Fe3Pt6NiAg2 (C2/m)

This crystal was modelled from FePt2Ni (P4/mmm) by replacing 66.7% of the Ni by Ag in an ordered pattern.

How was it computed?
Structure relaxed by PBE in the program VASP. Relaxed separately: the machine-learned potential MACE-MPA-0.

Computing times, on virtual CPUs of a shared server
Method | k-points | One run
PBE (VASP) | 7×7×5 | 4.3 min on 8 CPUs
MACE-MPA-0 | n/a | under 1 s on 1 CPU
One run is the wall time to compute the 12-atom cell from scratch, at fixed geometry with those k-points, plus any analysis of its bands, orbitals and charges, which differs between methods.

The density of states is a broadened average over interpolated bands, and can be 20% or more from the value at the Fermi level itself. The spins were started parallel, and another order may lie lower.

Where are the atoms?
data_Fe3Pt6NiAg2
_symmetry_space_group_name_H-M 'C2/m'
_symmetry_Int_Tables_number 12
_cell_length_a 9.46
_cell_length_b 5.598
_cell_length_c 6.743
_cell_angle_alpha 90
_cell_angle_beta 92.2
_cell_angle_gamma 90
loop_
_atom_site_label
_atom_site_fract_x
_atom_site_fract_y
_atom_site_fract_z
Fe1 0.3376 0 0.322
Fe2 0 0 0
Ag1 0.1722 0 0.6541
Ni1 0 0.5 0
Pt1 0.076 0.2535 0.3215
Pt2 0.25 0.25 0

What does the calculation predict?
Property | PBE | MACE-MPA-0
Formation energy (eV/atom) | −0.066 | −0.070
Spin moment per atom (μB) | 1.05 | n/a
Volume per atom (Å³) | 14.87 | 14.80
Bulk modulus (GPa) | n/a | 196
Density of states within 0.4 eV of E_F (states/eV per atom) | 0.88 | n/a

It has no band gap in PBE, and the states at the Fermi level are mainly Fe d and Pt d. The force field EAM disagrees on the volume per atom, giving 13.72 Å³.

What is known of its stability?
At 0 K, MACE-MPA-0 finds no imaginary vibration in a supercell of 48 atoms. Its PBE energy of mixing from FePt2Ni and FePt2Ag in the P4/mmm structure is +9 meV/atom.